Relaxed structures: Sc7InN8

A uniaxial stress strained Sc7InN8 along [001]. Positive strain is tensile. Indices refer to the conventional cell of the ordered crystal (P2/m). On the cubic axes of the simpler crystal in which Sc and In aren't told apart, [001] is of the type <332>. The atoms and the rest of the lattice relaxed, so that the only stress is the imposed one.

Sc7InN8 (P2/m), -1.2% uniaxial strain along [001], relaxed in PBE (VASP):
{"group": "P2/m", "cell": {"a": 5.577, "b": 3.222, "c": 10.51, "beta": 99.65}, "sites": [["In", "1g", 0.5, 0, 0.5], ["N", "2m", 0.1125, 0, 0.3714], ["N", "2m", 0.373, 0, 0.1249], ["N", "2n", 0.1258, 0.5, 0.8765], ["N", "2n", 0.3716, 0.5, 0.6308], ["Sc", "1a", 0, 0, 0], ["Sc", "1e", 0.5, 0.5, 0], ["Sc", "1f", 0, 0.5, 0.5], ["Sc", "2m", 0.2513, 0, 0.7512], ["Sc", "2n", 0.2475, 0.5, 0.2486]]}

Sc7InN8 (P2/m), -2.4% uniaxial strain along [001], relaxed in PBE (VASP):
{"group": "P2/m", "cell": {"a": 5.591, "b": 3.229, "c": 10.383, "beta": 99.51}, "sites": [["In", "1g", 0.5, 0, 0.5], ["N", "2m", 0.1119, 0, 0.3712], ["N", "2m", 0.373, 0, 0.125], ["N", "2n", 0.126, 0.5, 0.8766], ["N", "2n", 0.3718, 0.5, 0.6306], ["Sc", "1a", 0, 0, 0], ["Sc", "1e", 0.5, 0.5, 0], ["Sc", "1f", 0, 0.5, 0.5], ["Sc", "2m", 0.2515, 0, 0.7512], ["Sc", "2n", 0.2473, 0.5, 0.2487]]}

Sc7InN8 (P2/m), -3.6% uniaxial strain along [001], relaxed in PBE (VASP):
{"group": "P2/m", "cell": {"a": 5.606, "b": 3.236, "c": 10.255, "beta": 99.4}, "sites": [["In", "1g", 0.5, 0, 0.5], ["N", "2m", 0.1114, 0, 0.3711], ["N", "2m", 0.3729, 0, 0.1251], ["N", "2n", 0.1261, 0.5, 0.8766], ["N", "2n", 0.372, 0.5, 0.6304], ["Sc", "1a", 0, 0, 0], ["Sc", "1e", 0.5, 0.5, 0], ["Sc", "1f", 0, 0.5, 0.5], ["Sc", "2m", 0.2517, 0, 0.7512], ["Sc", "2n", 0.2472, 0.5, 0.2488]]}

Sc7InN8 (P2/m), -3.6% uniaxial strain along [001], other dimensions held, relaxed in PBE (VASP):
{"group": "P2/m", "cell": {"a": 5.558, "b": 3.216, "c": 10.255, "beta": 99.49}, "sites": [["In", "1g", 0.5, 0, 0.5], ["N", "2m", 0.1119, 0, 0.3712], ["N", "2m", 0.373, 0, 0.125], ["N", "2n", 0.126, 0.5, 0.8766], ["N", "2n", 0.3718, 0.5, 0.6306], ["Sc", "1a", 0, 0, 0], ["Sc", "1e", 0.5, 0.5, 0], ["Sc", "1f", 0, 0.5, 0.5], ["Sc", "2m", 0.2517, 0, 0.7513], ["Sc", "2n", 0.2474, 0.5, 0.2489]]}
